Tetragonal Cd4TeSe2S from first principles

This crystal was derived from CdSe (F-43m) by replacing 25% of the Se by S in an ordered pattern, then replacing 33.3% of the Se by Te in an ordered pattern.

Method
PBEsol: plane-wave DFT (GPAW), gave the structure
HSE06: hybrid DFT (VASP), at the PBEsol geometry
SevenNet-l3i5: machine-learned potential, relaxed for itself

Computing times, on virtual CPUs of a shared server
Method | k-points | One run
PBEsol (GPAW) | 4×4×4 | 98 s on 2 CPUs
r2SCAN (VASP) | 4×4×4 | not given
HSE06 (VASP) | 2×2×2 | not given
SevenNet-l3i5 | n/a | under 1 s on 1 CPU
One run is the wall time to compute the 8-atom cell from scratch, at fixed geometry with those k-points, plus any analysis of its bands, orbitals and charges, which differs between methods.

Spin-orbit coupling is left out of the properties listed below, though the crystal holds Te. The formation energy's elemental references include the S8 molecule.

Structure
data_Cd4TeSe2S
_symmetry_space_group_name_H-M 'P-42m'
_symmetry_Int_Tables_number 111
_cell_length_a 6.107
_cell_length_b 6.107
_cell_length_c 6.111
_cell_angle_alpha 90
_cell_angle_beta 90
_cell_angle_gamma 90
loop_
_atom_site_label
_atom_site_fract_x
_atom_site_fract_y
_atom_site_fract_z
S1 0.5 0.5 0
Te1 0 0 0
Se1 0 0.5 0.5
Cd1 0.2645 0.2645 0.252

Cd has 1 S at 2.55, 2 Se at 2.64 and 1 Te at 2.76 Å.

Properties
Band gap (eV): PBEsol gives 0.45, HSE06 gives 1.50
Formation energy (eV/atom): PBEsol gives −0.519, SevenNet-l3i5 gives −0.580
Volume per atom (Å³): PBEsol gives 28.49, SevenNet-l3i5 gives 30.39
Bulk modulus (GPa): PBEsol gives 52, SevenNet-l3i5 gives 44
Harmonic-mean electron mass (m_e): PBEsol gives 0.055
Harmonic-mean hole mass (m_e): PBEsol gives 0.15

In PBEsol the gap is direct in this ordered cell; the valence edge is mainly Se p and Te p.

Stability
At 0 K, PBEsol finds no imaginary vibration at the zone centre. Its PBEsol energy of mixing from Cd4Se3S and Cd4Te3S in the P-43m structure is +8 meV/atom.